Relaxed structures: CaPdCuGa2

In CaPdCuGa2 at 2.5 GPa, every Cu atom was replaced by Ni, Zn or Au. Each began in the structure of CaPdCuGa2, and the atoms and the lattice relaxed at 2.5 GPa within its symmetry.

CaPdNiGa2 (I-4m2), at 2.5 GPa, relaxed in r2SCAN (VASP):
{"group": "I-4m2", "cell": {"a": 4.018, "c": 10.636}, "sites": [["Ca", "2a", 0, 0, 0], ["Ga", "4e", 0, 0, 0.379], ["Ni", "2d", 0, 0.5, 0.75], ["Pd", "2c", 0, 0.5, 0.25]]}

CaPdNiGa2 (I-4m2), at 2.5 GPa, relaxed in PBEsol (VASP):
{"group": "I-4m2", "cell": {"a": 3.956, "c": 10.715}, "sites": [["Ca", "2a", 0, 0, 0], ["Ga", "4e", 0, 0, 0.3811], ["Ni", "2d", 0, 0.5, 0.75], ["Pd", "2c", 0, 0.5, 0.25]]}

CaPdZnGa2 (I-4m2), at 2.5 GPa, relaxed in r2SCAN (VASP):
{"group": "I-4m2", "cell": {"a": 4.181, "c": 10.474}, "sites": [["Ca", "2a", 0, 0, 0], ["Ga", "4e", 0, 0, 0.3812], ["Pd", "2c", 0, 0.5, 0.25], ["Zn", "2d", 0, 0.5, 0.75]]}

CaPdZnGa2 (I-4m2), at 2.5 GPa, relaxed in PBEsol (VASP):
{"group": "I-4m2", "cell": {"a": 4.123, "c": 10.531}, "sites": [["Ca", "2a", 0, 0, 0], ["Ga", "4e", 0, 0, 0.3828], ["Pd", "2c", 0, 0.5, 0.25], ["Zn", "2d", 0, 0.5, 0.75]]}

CaPdAuGa2 (I-4m2), at 2.5 GPa, relaxed in r2SCAN (VASP) (doubtful):
{"group": "I-4m2", "cell": {"a": 4.343, "c": 10.119}, "sites": [["Au", "2d", 0, 0.5, 0.75], ["Ca", "2a", 0, 0, 0], ["Ga", "4e", 0, 0, 0.3779], ["Pd", "2c", 0, 0.5, 0.25]]}

CaPdAuGa2 (I-4m2), at 2.5 GPa, relaxed in PBEsol (VASP):
{"group": "I-4m2", "cell": {"a": 4.257, "c": 10.279}, "sites": [["Au", "2d", 0, 0.5, 0.75], ["Ca", "2a", 0, 0, 0], ["Ga", "4e", 0, 0, 0.3806], ["Pd", "2c", 0, 0.5, 0.25]]}
